Computed properties of Na2Al2SiSb (P4mm)

This crystal was built from Na2Al2SiGe (P4mm; itself made from NaAlSi by substitution) by replacing Ge by Sb.

Method
The geometry is from PBE (VASP, 500 eV cutoff) under symmetry constraints. Values from the machine-learned potential PET-OMat-S follow a separate relaxation.

Computing times, on virtual CPUs of a shared server
Method | k-points | One run
PBE (VASP) | 8×8×5 | 2.8 min on 1 CPU
revTPSS (VASP) | 8×8×5 | 7.3 min on 1 CPU
PET-OMat-S | n/a | 1.4 s on 1 CPU
One run is the wall time to compute the 6-atom cell from scratch, at fixed geometry with those k-points, plus any analysis of its bands, orbitals and charges, which differs between methods.

The density of states is a broadened average over interpolated bands, and can be 20% or more from the value at the Fermi level itself. In a related crystal, the density of states at E_F still moved on a denser k-mesh.

Structure
The crystal is tetragonal, P4mm (No. 99), with a = 4.368 Å, c = 7.492 Å. Its sites are Na 1b (1/2, 1/2, 0.651), 1a (0, 0, 0.373); Al 2c (0, 1/2, 0.979); Si 1a (0, 0, 0.797); Sb 1b (1/2, 1/2, 0.222).

Properties
Property | Method and value
Formation energy (eV/atom) | PBE gives −0.131, PET-OMat-S gives −0.137
Volume per atom (Å³) | PBE gives 23.82, PET-OMat-S gives 24.11
Bulk modulus (GPa) | PET-OMat-S gives 29
Density of states at E_F (states/eV per atom) | PBE gives 0.30

It has no band gap in PBE. Local-orbital PBE in the program CP2K has no result, as it failed a test of convergence.

Stability
At 0 K, PET-OMat-S finds no imaginary vibration in a supercell of 24 atoms.